Computed properties of K2IrBr6 (C2/m)

The starting structure is a calculated one from the Open Quantum Materials Database.

How was it computed?
The geometry is from r2SCAN (our DFT code, 500 eV cutoff) under symmetry constraints. Values from PBEsol (our DFT code) follow a separate relaxation.

Computing times, on virtual CPUs of a shared Intel Xeon server
Method | k-points | One run
r2SCAN (our DFT code) | 6×6×5 | 1.7 min on 4 CPUs
r2SCAN (VASP) | 6×6×5 | not given
PBEsol (our DFT code) | 6×6×5 | 2 min on 2 CPUs
r2SCAN+rVV10 (our DFT code) | 6×6×5 | 2.4 min on 2 CPUs
TM (VASP) | 6×6×5 | not given
HSE06 (our DFT code) | 6×6×5 | 2.4 min on 12 CPUs
One run is the wall time to compute the 9-atom cell from scratch, at fixed geometry with those k-points, plus any analysis of its bands, orbitals and charges, which differs between methods.

r2SCAN tends to overstate a metal's moments. r2SCAN often misses the gap of magnetic compounds like this one. The formation energy's elemental references include the Br2 molecule. The density of states is a broadened average over interpolated bands, and can be 20% or more from the value at the Fermi level itself. Bulk K2IrBr6 was computed with parallel spins. At its relaxed geometry under PBEsol, the lower of two antiparallel starts ends within 15 meV per magnetic atom, so the true order is left open. That test may not hold for r2SCAN, which finds much larger moments.

What does the calculation predict?
Property | r2SCAN | PBEsol
Formation energy (eV/atom) | −1.216 | −1.078
Spin moment per atom (μB) | 0.11 | 0.09
Volume per atom (Å³) | 30.48 | 29.17
Density of states at E_F (states/eV per atom) | 0.55 | 0.76

It has no band gap in r2SCAN, and the states at the Fermi level are mainly Ir d and Br p. The machine-learned potential SevenNet-0 disagrees on the volume per atom, giving 33.53 Å³.

What has been measured?
A sample of this composition has been made, with a cell that fits Fm-3m (Reig-i-Plessis et al., 2020).

What is known of its stability?
At 0 K, PBEsol finds it unstable against strain.

Where are the atoms?
The crystal is monoclinic (C2/m). Its primitive cell in POSCAR format:
K2IrBr6
1.0
6.1594 -3.6921 -0.1532
6.1594 3.6921 -0.1532
-4.404 0 6.1406
K Br Ir
2 6 1
Direct
0.2491 0.2491 0.741
0.7509 0.7509 0.259
0.2485 0.2485 0.2929
0.7515 0.7515 0.7071
0.7888 0.2633 0.7943
0.2112 0.7367 0.2057
0.7367 0.2112 0.2057
0.2633 0.7888 0.7943
0 0 0